Relaxed structures: Ga5N2Sb3

In Ga5N2Sb3, every Ga atom was replaced by B, Al or In. Each began in the structure of Ga5N2Sb3, and the atoms and the lattice relaxed within its symmetry.

B5N2Sb3 (Cm), unstable to distortion according to a learned potential, relaxed in PBEsol (VASP):
{"group": "Cm", "cell": {"a": 10.519, "b": 3.356, "c": 8.138, "beta": 118.16}, "sites": [["B", "2a", 0.1251, 0.5, 0.4044], ["B", "2a", 0.1762, 0, 0.8301], ["B", "2a", 0.296, 0.5, 0.1275], ["B", "2a", 0.449, 0, 0.6716], ["B", "2a", 0.4504, 0.5, 0.9454], ["N", "2a", 0.0136, 0, 0.7838], ["N", "2a", 0.2883, 0.5, 0.9352], ["Sb", "2a", 0.0829, 0.5, 0.1166], ["Sb", "2a", 0.2176, 0, 0.5871], ["Sb", "2a", 0.4008, 0, 0.3484]]}

Al5N2Sb3 (Cm), relaxed in PBEsol (VASP):
{"group": "Cm", "cell": {"a": 12.003, "b": 3.161, "c": 10.999, "beta": 111.67}, "sites": [["Al", "2a", 0.1659, 0.5, 0.8646], ["Al", "2a", 0.1775, 0.5, 0.2833], ["Al", "2a", 0.2435, 0, 0.1232], ["Al", "2a", 0.2625, 0, 0.6867], ["Al", "2a", 0.4601, 0.5, 0.8788], ["N", "2a", 0.14, 0, 0.9448], ["N", "2a", 0.2831, 0.5, 0.7895], ["Sb", "2a", 0.0931, 0, 0.4432], ["Sb", "2a", 0.4571, 0, 0.0922], ["Sb", "2a", 0.4672, 0, 0.6436]]}

In5N2Sb3 (Cm), relaxed in PBEsol (VASP):
{"group": "Cm", "cell": {"a": 13.545, "b": 4.102, "c": 10.371, "beta": 119.1}, "sites": [["In", "2a", 0.1155, 0.5, 0.396], ["In", "2a", 0.1914, 0, 0.8433], ["In", "2a", 0.3035, 0.5, 0.1517], ["In", "2a", 0.4443, 0.5, 0.9319], ["In", "2a", 0.4498, 0, 0.6636], ["N", "2a", 0.0097, 0, 0.7694], ["N", "2a", 0.2801, 0.5, 0.9301], ["Sb", "2a", 0.0836, 0.5, 0.1116], ["Sb", "2a", 0.2225, 0, 0.5935], ["Sb", "2a", 0.3996, 0, 0.3588]]}

Al5N2Sb3 (Cm), held on the lattice of Ga5N2Sb3, relaxed in r2SCAN (VASP):
{"group": "Cm", "cell": {"a": 12.577, "b": 3.881, "c": 9.641, "beta": 119.08}, "sites": [["Al", "2a", 0.0423, 0.5, 0.3235], ["Al", "2a", 0.061, 0, 0.0767], ["Al", "2a", 0.2001, 0, 0.8606], ["Al", "2a", 0.311, 0.5, 0.1545], ["Al", "2a", 0.3826, 0, 0.6002], ["N", "2a", 0.2191, 0, 0.0686], ["N", "2a", 0.4849, 0.5, 0.2258], ["Sb", "2a", 0.1028, 0.5, 0.6447], ["Sb", "2a", 0.2745, 0.5, 0.4022], ["Sb", "2a", 0.4216, 0, 0.8931]]}

Al5N2Sb3 (Cm), held on the lattice of Ga5N2Sb3, relaxed in PBEsol (VASP):
{"group": "Cm", "cell": {"a": 12.485, "b": 3.844, "c": 9.637, "beta": 118.82}, "sites": [["Al", "2a", 0.1177, 0.5, 0.3984], ["Al", "2a", 0.1906, 0, 0.8503], ["Al", "2a", 0.3019, 0.5, 0.1385], ["Al", "2a", 0.4343, 0.5, 0.9152], ["Al", "2a", 0.4618, 0, 0.6814], ["N", "2a", 0.0149, 0, 0.7739], ["N", "2a", 0.2789, 0.5, 0.9286], ["Sb", "2a", 0.0782, 0.5, 0.1049], ["Sb", "2a", 0.2263, 0, 0.6008], ["Sb", "2a", 0.3954, 0, 0.3579]]}
